Relaxed structures: Ta2Si

One point defect at a time was put into Ta2Si: Ta vacancy; N interstitial. The perfect cell has 24 atoms. Its lattice was held, and the atoms relaxed.

A neutral Ta vacancy in Ta2Si (I4/mcm), 24-atom cell, relaxed in r2SCAN (VASP):
{"group": "Imm2", "cell": {"a": 8.733, "b": 10.096, "c": 8.733}, "sites": [["Si", "8e", 0.2426, 0.122, 0.2553], ["Si", "8e", 0.2486, 0.1252, 0.7481], ["Ta", "2a", 0, 0, 0.6436], ["Ta", "2b", 0, 0.5, 0.3355], ["Ta", "2b", 0, 0.5, 0.6647], ["Ta", "4c", 0.1572, 0.5, 0.0035], ["Ta", "4c", 0.1636, 0, 0.9979], ["Ta", "4d", 0, 0.2476, 0.1642], ["Ta", "4d", 0, 0.2489, 0.8345], ["Ta", "8e", 0.1613, 0.2529, 0.5014]]}

A neutral N interstitial in Ta2Si (I4/mcm), 24-atom cell, relaxed in r2SCAN (VASP):
{"group": "I-4m2", "cell": {"a": 8.733, "c": 10.096}, "sites": [["N", "2d", 0, 0.5, 0.75], ["Si", "8g", 0.2478, 0.2478, 0.5], ["Si", "8h", 0.2464, 0.2536, 0.25], ["Ta", "8i", 0, 0.1555, 0.626], ["Ta", "8i", 0, 0.165, 0.1244], ["Ta", "8i", 0, 0.3273, 0.8758], ["Ta", "8i", 0, 0.3384, 0.377]]}

A neutral N interstitial in Ta2Si (I4/mcm), 24-atom cell, relaxed in PBE (VASP):
{"group": "I-4m2", "cell": {"a": 8.762, "c": 10.161}, "sites": [["N", "2d", 0, 0.5, 0.75], ["Si", "8g", 0.2478, 0.2478, 0.5], ["Si", "8h", 0.2464, 0.2536, 0.25], ["Ta", "8i", 0, 0.1555, 0.6259], ["Ta", "8i", 0, 0.1646, 0.1244], ["Ta", "8i", 0, 0.3273, 0.8762], ["Ta", "8i", 0, 0.3385, 0.3769]]}
